Relaxed structures: Pb5S3Te2

Films of Pb5S3Te2 with (010) faces were cut to different thicknesses. Each has the bulk's composition, and bare surfaces. Indices refer to the conventional cell of the ordered crystal (C2/m). On the cubic axes of the simpler crystal in which S and Te aren't told apart, (010) is of the type {110}. The in-plane lattice was held at the bulk's, and all atoms relaxed.

Pb5S3Te2 (R-3m), relaxed in r2SCAN:
{"group": "R-3m", "cell": {"a": 4.383, "c": 53.586}, "sites": [["Pb", "3b", 0, 0, 0.5], ["Pb", "6c", 0, 0, 0.0921], ["Pb", "6c", 0, 0, 0.3026], ["S", "3a", 0, 0, 0], ["S", "6c", 0, 0, 0.395], ["Te", "6c", 0, 0, 0.2039]]}

The (010) surface of Pb5S3Te2 (R-3m), 4.3 Å film, relaxed in r2SCAN:
20
Lattice="18.0392 -0.0205 0 -1.0556 7.5172 0 0 0 15.1632" pbc="T T F"
Te 1.504 1.458 6.372
Te 5.056 4.347 6.372
Pb 14.31 0.732 6.527
Pb 10.288 5.052 6.527
Pb 7.286 1.865 6.627
Pb 17.312 3.92 6.627
Pb 2.752 6.661 6.807
S 12.299 2.892 6.984
S 15.281 6.046 6.983
S 8.262 7.256 6.983
S 15.808 2.287 8.18
S 8.79 3.497 8.18
S 11.772 6.651 8.179
Pb 3.28 2.903 8.357
Pb 17.84 0.161 8.536
Pb 6.759 5.623 8.536
Pb 10.816 1.294 8.636
Pb 13.782 4.491 8.636
Te 5.583 0.588 8.791
Te 0.976 5.217 8.791

The (010) surface of Pb5S3Te2 (R-3m), 4.3 Å film, relaxed in PBEsol:
20
Lattice="17.7977 -0.0108 0 -1.0375 7.4212 0 0 0 15.1632" pbc="T T F"
Te 1.495 1.441 6.326
Te 4.98 4.294 6.326
Pb 14.134 0.736 6.545
Pb 10.139 4.988 6.545
Pb 7.158 1.851 6.66
Pb 17.114 3.873 6.66
Pb 2.719 6.578 6.846
S 15.091 5.99 6.947
S 8.144 7.155 6.947
S 12.136 2.862 6.981
S 15.61 2.279 8.216
S 8.663 3.445 8.216
S 11.617 6.573 8.182
Pb 3.237 2.867 8.317
Pb 17.633 0.163 8.503
Pb 6.64 5.562 8.503
Pb 10.657 1.277 8.618
Pb 13.615 4.447 8.618
Te 5.499 0.583 8.837
Te 0.976 5.152 8.837

The (010) surface of Pb5S3Te2 (R-3m), 6.5 Å film, relaxed in r2SCAN:
30
Lattice="18.0392 -0.0205 0 -1.0556 7.5172 0 0 0 17.3264" pbc="T T F"
Te 1.633 1.383 6.346
Te 4.927 4.422 6.346
Pb 7.504 1.943 6.543
Pb 17.095 3.842 6.543
Pb 2.752 6.661 6.49
S 12.299 2.892 6.603
Pb 14.108 0.938 6.717
Pb 10.491 4.846 6.717
S 15.433 5.823 6.668
S 8.11 7.478 6.668
Pb 0.013 0.08 8.663
Te 5.594 0.652 8.663
Pb 10.633 1.169 8.663
S 15.665 2.157 8.663
Pb 3.28 2.903 8.663
S 8.934 3.628 8.663
Pb 13.966 4.616 8.663
Te 0.965 5.153 8.663
Pb 6.546 5.725 8.663
S 11.772 6.651 8.663
Pb 14.108 0.938 10.61
Pb 10.491 4.846 10.61
S 12.299 2.892 10.723
S 15.433 5.823 10.658
S 8.11 7.478 10.658
Pb 7.504 1.943 10.783
Pb 17.095 3.842 10.783
Pb 2.752 6.661 10.836
Te 1.633 1.383 10.98
Te 4.927 4.422 10.98

The (010) surface of Pb5S3Te2 (R-3m), 6.5 Å film, relaxed in PBEsol:
30
Lattice="17.7977 -0.0108 0 -1.0375 7.4212 0 0 0 17.3264" pbc="T T F"
Te 1.598 1.399 6.382
Te 4.877 4.336 6.382
Pb 2.719 6.578 6.509
Pb 7.408 1.963 6.585
Pb 16.865 3.761 6.585
Pb 13.973 0.871 6.719
S 12.136 2.862 6.659
Pb 10.299 4.853 6.719
S 15.212 5.809 6.705
S 8.023 7.337 6.705
Pb 17.747 0.03 8.663
Te 5.511 0.641 8.663
Pb 10.55 1.216 8.663
S 15.505 2.135 8.663
Pb 3.237 2.867 8.663
S 8.767 3.589 8.663
Pb 13.723 4.508 8.663
Te 0.963 5.094 8.663
Pb 6.526 5.694 8.663
S 11.617 6.573 8.663
Pb 13.973 0.871 10.607
Pb 10.299 4.853 10.607
S 15.212 5.809 10.621
S 8.023 7.337 10.621
Pb 7.408 1.963 10.741
S 12.136 2.862 10.668
Pb 16.865 3.761 10.741
Pb 2.719 6.578 10.817
Te 1.598 1.399 10.945
Te 4.877 4.336 10.945

The (010) surface of Pb5S3Te2 (R-3m), 8.7 Å film, relaxed in r2SCAN:
40
Lattice="18.0392 -0.0205 0 -1.0556 7.5172 0 0 0 19.4895" pbc="T T F"
Te 1.467 1.426 6.134
Te 5.093 4.379 6.134
Pb 2.752 6.661 6.406
Pb 14.283 0.725 6.539
Pb 7.4 1.951 6.486
Pb 17.199 3.834 6.486
Pb 10.316 5.06 6.539
S 15.23 5.946 6.766
S 8.313 7.356 6.766
S 12.299 2.892 6.875
Pb 3.28 2.903 8.123
S 15.83 2.236 8.232
S 8.769 3.549 8.232
S 11.772 6.651 8.245
Pb 17.88 0.045 8.329
Pb 6.718 5.74 8.329
Te 5.515 0.571 8.472
Te 1.044 5.234 8.472
Pb 10.786 1.331 8.573
Pb 13.813 4.454 8.573
Pb 14.341 0.695 10.917
Pb 10.258 5.089 10.917
Te 1.572 1.475 11.017
Te 4.988 4.33 11.017
Pb 7.246 1.981 11.16
S 12.299 2.892 11.245
Pb 17.353 3.803 11.16
S 15.302 5.994 11.257
S 8.241 7.307 11.257
Pb 2.752 6.661 11.366
S 11.772 6.651 12.615
S 15.758 2.188 12.724
S 8.841 3.597 12.724
Pb 17.726 0.075 13.004
Pb 10.844 1.301 12.95
Pb 13.755 4.483 12.95
Pb 6.872 5.709 13.004
Pb 3.28 2.903 13.084
Te 5.62 0.621 13.356
Te 0.939 5.184 13.356

The (010) surface of Pb5S3Te2 (R-3m), 8.7 Å film, relaxed in PBEsol:
40
Lattice="17.7977 -0.0108 0 -1.0375 7.4212 0 0 0 19.4895" pbc="T T F"
Te 1.437 1.395 6.184
Te 5.038 4.34 6.184
Pb 2.719 6.578 6.508
Pb 7.268 1.968 6.62
Pb 17.004 3.756 6.62
Pb 14.118 0.715 6.657
Pb 10.154 5.009 6.657
S 15.026 5.87 6.773
S 8.209 7.275 6.773
S 12.136 2.862 6.882
Pb 3.237 2.867 8.164
Pb 17.628 0.01 8.381
S 15.637 2.209 8.395
S 8.636 3.515 8.395
Pb 6.645 5.714 8.381
S 11.617 6.573 8.361
Te 5.418 0.561 8.597
Pb 10.647 1.33 8.604
Pb 13.626 4.394 8.604
Te 1.056 5.174 8.597
Pb 14.145 0.683 10.885
Te 1.575 1.463 10.893
Te 4.899 4.272 10.893
Pb 10.128 5.041 10.885
Pb 7.164 2.003 11.109
S 12.136 2.862 11.128
Pb 17.109 3.721 11.109
S 15.118 5.92 11.094
S 8.117 7.225 11.094
Pb 2.719 6.578 11.326
S 11.617 6.573 12.608
S 15.545 2.16 12.717
S 8.728 3.564 12.717
Pb 10.673 1.298 12.833
Pb 13.599 4.426 12.833
Pb 17.523 0.045 12.87
Pb 6.749 5.679 12.87
Pb 3.237 2.867 12.981
Te 5.557 0.629 13.306
Te 0.918 5.106 13.306
